Relaxed structures: Hf2CrZn

Superlattices of Hf2CrZn and Hf2CrCd were built with (100) interfaces. Each has n planes of Zn and then n of Cd, and n was varied. Each stands free: its atoms and lattice relaxed, so the two kinds of layer share one in-plane lattice. The two pure crystals are given unstrained, in the same structure.

Hf2CrZn (P4/mmm), relaxed in r2SCAN+rVV10:
{"group": "P4/mmm", "cell": {"a": 3.248, "c": 6.447}, "sites": [["Cr", "1c", 0.5, 0.5, 0], ["Hf", "2g", 0, 0, 0.2332], ["Zn", "1d", 0.5, 0.5, 0.5]]}

Hf4Cr2ZnCd (Pmmm), 1 + 1 superlattice, relaxed in PBEsol:
{"group": "Pmmm", "cell": {"a": 3.23, "b": 6.467, "c": 6.726}, "sites": [["Cd", "1h", 0.5, 0.5, 0.5], ["Cr", "1b", 0.5, 0, 0], ["Cr", "1f", 0.5, 0.5, 0], ["Hf", "4u", 0, 0.2436, 0.2228], ["Zn", "1d", 0.5, 0, 0.5]]}

Hf4Cr2ZnCd (Pmmm), 1 + 1 superlattice, relaxed in r2SCAN+rVV10:
{"group": "Pmmm", "cell": {"a": 3.259, "b": 6.529, "c": 6.697}, "sites": [["Cd", "1h", 0.5, 0.5, 0.5], ["Cr", "1b", 0.5, 0, 0], ["Cr", "1f", 0.5, 0.5, 0], ["Hf", "4u", 0, 0.2432, 0.2237], ["Zn", "1d", 0.5, 0, 0.5]]}

Hf4Cr2ZnCd (Pmmm), 1 + 1 superlattice, relaxed in HSE06:
{"group": "Pmmm", "cell": {"a": 3.283, "b": 6.575, "c": 6.805}, "sites": [["Cd", "1h", 0.5, 0.5, 0.5], ["Cr", "1b", 0.5, 0, 0], ["Cr", "1f", 0.5, 0.5, 0], ["Hf", "4u", 0, 0.2443, 0.2174], ["Zn", "1d", 0.5, 0, 0.5]]}

Hf4Cr2ZnCd (Pmmm), 2 + 2 superlattice, relaxed in r2SCAN:
{"group": "Pmmm", "cell": {"a": 3.272, "b": 6.748, "c": 13.057}, "sites": [["Cd", "2t", 0.5, 0.5, 0.1265], ["Cr", "2s", 0.5, 0, 0.1271], ["Cr", "2s", 0.5, 0, 0.3772], ["Hf", "2m", 0, 0.2167, 0], ["Hf", "2n", 0, 0.2299, 0.5], ["Hf", "4u", 0, 0.2229, 0.2558], ["Zn", "2t", 0.5, 0.5, 0.377]]}

Hf4Cr2ZnCd (Pmmm), 2 + 2 superlattice, relaxed in PBEsol:
{"group": "Pmmm", "cell": {"a": 3.233, "b": 6.737, "c": 12.892}, "sites": [["Cd", "2t", 0.5, 0.5, 0.1267], ["Cr", "2s", 0.5, 0, 0.1272], ["Cr", "2s", 0.5, 0, 0.3773], ["Hf", "2m", 0, 0.2167, 0], ["Hf", "2n", 0, 0.2302, 0.5], ["Hf", "4u", 0, 0.2228, 0.2558], ["Zn", "2t", 0.5, 0.5, 0.3771]]}

Hf4Cr2ZnCd (Pmmm), 2 + 2 superlattice, relaxed in r2SCAN+rVV10:
{"group": "Pmmm", "cell": {"a": 3.262, "b": 6.707, "c": 13.023}, "sites": [["Cd", "2t", 0.5, 0.5, 0.1265], ["Cr", "2s", 0.5, 0, 0.1272], ["Cr", "2s", 0.5, 0, 0.3773], ["Hf", "2m", 0, 0.2175, 0], ["Hf", "2n", 0, 0.2308, 0.5], ["Hf", "4u", 0, 0.2237, 0.2558], ["Zn", "2t", 0.5, 0.5, 0.377]]}

Hf4Cr2ZnCd (Pmmm), 2 + 2 superlattice, relaxed in HSE06:
{"group": "Pmmm", "cell": {"a": 3.287, "b": 6.801, "c": 13.144}, "sites": [["Cd", "2t", 0.5, 0.5, 0.1261], ["Cr", "2s", 0.5, 0, 0.1266], ["Cr", "2s", 0.5, 0, 0.3766], ["Hf", "2m", 0, 0.2126, 0], ["Hf", "2n", 0, 0.2228, 0.5], ["Hf", "4u", 0, 0.2174, 0.2552], ["Zn", "2t", 0.5, 0.5, 0.3766]]}

Hf2CrCd (P4/mmm), relaxed in PBEsol:
{"group": "P4/mmm", "cell": {"a": 3.221, "c": 7.066}, "sites": [["Cd", "1d", 0.5, 0.5, 0.5], ["Cr", "1c", 0.5, 0.5, 0], ["Hf", "2g", 0, 0, 0.2119]]}

Hf2CrCd (P4/mmm), relaxed in r2SCAN+rVV10:
{"group": "P4/mmm", "cell": {"a": 3.259, "c": 7.0}, "sites": [["Cd", "1d", 0.5, 0.5, 0.5], ["Cr", "1c", 0.5, 0.5, 0], ["Hf", "2g", 0, 0, 0.2134]]}

Hf2CrCd (P4/mmm), relaxed in HSE06:
{"group": "P4/mmm", "cell": {"a": 3.281, "c": 7.111}, "sites": [["Cd", "1d", 0.5, 0.5, 0.5], ["Cr", "1c", 0.5, 0.5, 0], ["Hf", "2g", 0, 0, 0.2078]]}
